Relaxed structures: Sr2ZrSnO6

One point defect at a time was put into Sr2ZrSnO6: Sr vacancy; Zr-on-Sr antisite. The perfect cell has 30 atoms. Its lattice was held, and the atoms relaxed.

Sr2ZrSnO6 (I4/m), relaxed in PBE (GPAW):
{"group": "I4/m", "cell": {"a": 5.779, "c": 8.317}, "sites": [["O", "4e", 0, 0, 0.2506], ["O", "8h", 0.1977, 0.3006, 0.5], ["Sn", "2b", 0, 0, 0.5], ["Sr", "4d", 0, 0.5, 0.25], ["Zr", "2a", 0, 0, 0]]}

A neutral Sr vacancy in Sr2ZrSnO6 (I4/m), 30-atom cell, spin-polarized, relaxed in PBE (GPAW):
{"group": "I-4", "cell": {"a": 5.779, "c": 24.95}, "sites": [["O", "4e", 0, 0, 0.0827], ["O", "4e", 0, 0, 0.2505], ["O", "4e", 0, 0, 0.4169], ["O", "8g", 0.1981, 0.3001, 0.0002], ["O", "8g", 0.2051, 0.2923, 0.3348], ["O", "8g", 0.2216, 0.2777, 0.6591], ["Sn", "2a", 0, 0, 0], ["Sn", "4e", 0, 0, 0.3322], ["Sr", "2c", 0, 0.5, 0.25], ["Sr", "4f", 0, 0.5, 0.0853], ["Sr", "4f", 0, 0.5, 0.5849], ["Zr", "2b", 0, 0, 0.5], ["Zr", "4e", 0, 0, 0.1699]]}

A neutral Zr-on-Sr antisite in Sr2ZrSnO6 (I4/m), 30-atom cell, spin-polarized, relaxed in PBE (GPAW):
{"group": "I-4", "cell": {"a": 5.779, "c": 24.95}, "sites": [["O", "4e", 0, 0, 0.0837], ["O", "4e", 0, 0, 0.2498], ["O", "4e", 0, 0, 0.4168], ["O", "8g", 0.1656, 0.6706, 0.8215], ["O", "8g", 0.1789, 0.6843, 0.1642], ["O", "8g", 0.1983, 0.2999, 0.9991], ["Sn", "2a", 0, 0, 0], ["Sn", "4e", 0, 0, 0.3322], ["Sr", "2c", 0, 0.5, 0.25], ["Sr", "4f", 0, 0.5, 0.0809], ["Sr", "4f", 0, 0.5, 0.5849], ["Zr", "2b", 0, 0, 0.5], ["Zr", "2d", 0, 0.5, 0.75], ["Zr", "4e", 0, 0, 0.1683]]}
